Relaxed structures: AuCu2SbS4

In AuCu2SbS4, one Au atom in 4 was replaced by Mg, Ni or Cd. All runs used one cell of 32 atoms, in which the atoms and the lattice relaxed.

AuCu2SbS4 (I-42m), relaxed in r2SCAN (VASP):
{"group": "I-42m", "cell": {"a": 5.525, "c": 10.818}, "sites": [["Au", "2a", 0, 0, 0], ["Cu", "4d", 0, 0.5, 0.25], ["S", "8i", 0.2453, 0.2453, 0.6386], ["Sb", "2b", 0, 0, 0.5]]}

AuCu2SbS4 (I-42m), relaxed in PBEsol (VASP):
{"group": "I-42m", "cell": {"a": 5.469, "c": 10.812}, "sites": [["Au", "2a", 0, 0, 0], ["Cu", "4d", 0, 0.5, 0.25], ["S", "8i", 0.2496, 0.2496, 0.1401], ["Sb", "2b", 0, 0, 0.5]]}

Mg substituting for Au in AuCu2SbS4 (I-42m), 1 in 4, relaxed in r2SCAN (VASP):
{"group": "I-4m2", "cell": {"a": 7.827, "c": 21.739}, "sites": [["Au", "2b", 0, 0, 0.5], ["Au", "2c", 0, 0.5, 0.25], ["Au", "2d", 0, 0.5, 0.75], ["Cu", "16j", 0.2481, 0.2505, 0.8743], ["Mg", "2a", 0, 0, 0], ["S", "8i", 0, 0.2451, 0.8179], ["S", "8i", 0, 0.2483, 0.0692], ["S", "8i", 0, 0.2488, 0.3196], ["S", "8i", 0, 0.2492, 0.5716], ["Sb", "4e", 0, 0, 0.2516], ["Sb", "4f", 0, 0.5, 0.503]]}

Mg substituting for Au in AuCu2SbS4 (I-42m), 1 in 4, relaxed in PBEsol (VASP):
{"group": "I-4m2", "cell": {"a": 7.757, "c": 21.621}, "sites": [["Au", "2b", 0, 0, 0.5], ["Au", "2c", 0, 0.5, 0.25], ["Au", "2d", 0, 0.5, 0.75], ["Cu", "16j", 0.249, 0.2508, 0.8744], ["Mg", "2a", 0, 0, 0], ["S", "8i", 0, 0.2447, 0.572], ["S", "8i", 0, 0.2487, 0.0703], ["S", "8i", 0, 0.2502, 0.8192], ["S", "8i", 0, 0.253, 0.3202], ["Sb", "4e", 0, 0, 0.2511], ["Sb", "4f", 0, 0.5, 0.5033]]}

Ni substituting for Au in AuCu2SbS4 (I-42m), 1 in 4, relaxed in r2SCAN (VASP):
{"group": "I-4m2", "cell": {"a": 7.752, "c": 21.56}, "sites": [["Au", "2b", 0, 0, 0.5], ["Au", "2c", 0, 0.5, 0.25], ["Au", "2d", 0, 0.5, 0.75], ["Cu", "16j", 0.242, 0.2436, 0.1227], ["Ni", "2a", 0, 0, 0], ["S", "8i", 0, 0.2187, 0.0632], ["S", "8i", 0, 0.2435, 0.8174], ["S", "8i", 0, 0.2535, 0.3238], ["S", "8i", 0, 0.2578, 0.5693], ["Sb", "4e", 0, 0, 0.2548], ["Sb", "4f", 0, 0.5, 0.003]]}

Ni substituting for Au in AuCu2SbS4 (I-42m), 1 in 4, relaxed in PBEsol (VASP):
{"group": "I-4m2", "cell": {"a": 7.685, "c": 21.482}, "sites": [["Au", "2b", 0, 0, 0.5], ["Au", "2c", 0, 0.5, 0.25], ["Au", "2d", 0, 0.5, 0.75], ["Cu", "16j", 0.243, 0.2436, 0.1226], ["Ni", "2a", 0, 0, 0], ["S", "8i", 0, 0.215, 0.064], ["S", "8i", 0, 0.2481, 0.8186], ["S", "8i", 0, 0.2544, 0.5693], ["S", "8i", 0, 0.2594, 0.325], ["Sb", "4e", 0, 0, 0.255], ["Sb", "4f", 0, 0.5, 0.0039]]}

Cd substituting for Au in AuCu2SbS4 (I-42m), 1 in 4, relaxed in r2SCAN (VASP):
{"group": "I-4m2", "cell": {"a": 7.848, "c": 21.766}, "sites": [["Au", "2b", 0, 0, 0.5], ["Au", "2c", 0, 0.5, 0.25], ["Au", "2d", 0, 0.5, 0.75], ["Cd", "2a", 0, 0, 0], ["Cu", "16j", 0.2471, 0.2499, 0.6264], ["S", "8i", 0, 0.2464, 0.8186], ["S", "8i", 0, 0.2469, 0.3185], ["S", "8i", 0, 0.2479, 0.5714], ["S", "8i", 0, 0.2567, 0.0719], ["Sb", "4e", 0, 0, 0.2501], ["Sb", "4f", 0, 0.5, 0.5031]]}

Cd substituting for Au in AuCu2SbS4 (I-42m), 1 in 4, relaxed in PBEsol (VASP):
{"group": "I-4m2", "cell": {"a": 7.773, "c": 21.691}, "sites": [["Au", "2b", 0, 0, 0.5], ["Au", "2c", 0, 0.5, 0.25], ["Au", "2d", 0, 0.5, 0.75], ["Cd", "2a", 0, 0, 0], ["Cu", "16j", 0.2473, 0.2497, 0.6262], ["S", "8i", 0, 0.244, 0.5718], ["S", "8i", 0, 0.2513, 0.8196], ["S", "8i", 0, 0.2514, 0.3193], ["S", "8i", 0, 0.255, 0.0724], ["Sb", "4e", 0, 0, 0.25], ["Sb", "4f", 0, 0.5, 0.5032]]}
